Relaxed structures: In6P2As3Sb

In In6P2As3Sb, a fraction x of the In atoms was replaced by Al. Every composition used one cell of 12 atoms with 6 of these sites, and the atoms and the lattice relaxed.

In6P2As3Sb (Cm), relaxed in r2SCAN (VASP):
{"group": "Cm", "cell": {"a": 18.796, "b": 4.325, "c": 8.665, "beta": 103.31}, "sites": [["As", "2a", 0.0828, 0, 0.8009], ["As", "2a", 0.0875, 0, 0.2836], ["As", "2a", 0.2467, 0.5, 0.6289], ["In", "2a", 0.0106, 0, 0.5024], ["In", "2a", 0.1654, 0.5, 0.8422], ["In", "2a", 0.1716, 0.5, 0.3259], ["In", "2a", 0.3286, 0, 0.1498], ["In", "2a", 0.3306, 0, 0.681], ["In", "2a", 0.4941, 0.5, 0.9996], ["P", "2a", 0.2509, 0.5, 0.119], ["P", "2a", 0.4149, 0, 0.9598], ["Sb", "2a", 0.4163, 0, 0.4569]]}

AlIn5P2As3Sb (Cm), relaxed in PBEsol (VASP):
{"group": "Cm", "cell": {"a": 18.481, "b": 4.249, "c": 8.551, "beta": 103.4}, "sites": [["Al", "2a", 0.4947, 0.5, 0.9996], ["As", "2a", 0.077, 0, 0.808], ["As", "2a", 0.0837, 0, 0.2705], ["As", "2a", 0.2445, 0.5, 0.6308], ["In", "2a", 0.0108, 0, 0.5011], ["In", "2a", 0.162, 0.5, 0.845], ["In", "2a", 0.1713, 0.5, 0.3216], ["In", "2a", 0.3316, 0, 0.6888], ["In", "2a", 0.332, 0, 0.1456], ["P", "2a", 0.2529, 0.5, 0.1167], ["P", "2a", 0.4246, 0, 0.9644], ["Sb", "2a", 0.4147, 0, 0.458]]}

Al4In2P2As3Sb (Cm), relaxed in PBEsol (VASP):
{"group": "Cm", "cell": {"a": 17.932, "b": 4.119, "c": 8.222, "beta": 103.14}, "sites": [["Al", "2a", 0.0111, 0, 0.4972], ["Al", "2a", 0.173, 0.5, 0.3291], ["Al", "2a", 0.3254, 0, 0.1553], ["Al", "2a", 0.3323, 0, 0.6756], ["As", "2a", 0.0781, 0, 0.7895], ["As", "2a", 0.0929, 0, 0.2945], ["As", "2a", 0.2535, 0.5, 0.6188], ["In", "2a", 0.1682, 0.5, 0.8404], ["In", "2a", 0.4901, 0.5, 0.0043], ["P", "2a", 0.2532, 0.5, 0.1341], ["P", "2a", 0.4031, 0, 0.9574], ["Sb", "2a", 0.419, 0, 0.4539]]}

Al5InP2As3Sb (Cm), relaxed in PBEsol (VASP):
{"group": "Cm", "cell": {"a": 17.698, "b": 4.068, "c": 8.149, "beta": 103.21}, "sites": [["Al", "2a", 0.0091, 0, 0.9968], ["Al", "2a", 0.1667, 0.5, 0.3179], ["Al", "2a", 0.1715, 0.5, 0.8485], ["Al", "2a", 0.3276, 0, 0.6745], ["Al", "2a", 0.4889, 0.5, 0.5036], ["As", "2a", 0.2483, 0, 0.3784], ["As", "2a", 0.411, 0.5, 0.7189], ["As", "2a", 0.4276, 0.5, 0.2039], ["In", "2a", 0.3352, 0, 0.1571], ["P", "2a", 0.0869, 0.5, 0.0375], ["P", "2a", 0.245, 0, 0.8678], ["Sb", "2a", 0.0822, 0.5, 0.545]]}

Al6P2As3Sb (Cm), relaxed in r2SCAN (VASP):
{"group": "Cm", "cell": {"a": 17.496, "b": 4.024, "c": 8.062, "beta": 103.31}, "sites": [["Al", "2a", 0.0059, 0, 0.0004], ["Al", "2a", 0.1698, 0.5, 0.3166], ["Al", "2a", 0.1722, 0.5, 0.8536], ["Al", "2a", 0.3283, 0, 0.6748], ["Al", "2a", 0.3346, 0, 0.1571], ["Al", "2a", 0.4882, 0.5, 0.4966], ["As", "2a", 0.2535, 0, 0.3705], ["As", "2a", 0.412, 0.5, 0.7167], ["As", "2a", 0.417, 0.5, 0.198], ["P", "2a", 0.085, 0.5, 0.04], ["P", "2a", 0.2494, 0, 0.8818], ["Sb", "2a", 0.084, 0.5, 0.5437]]}
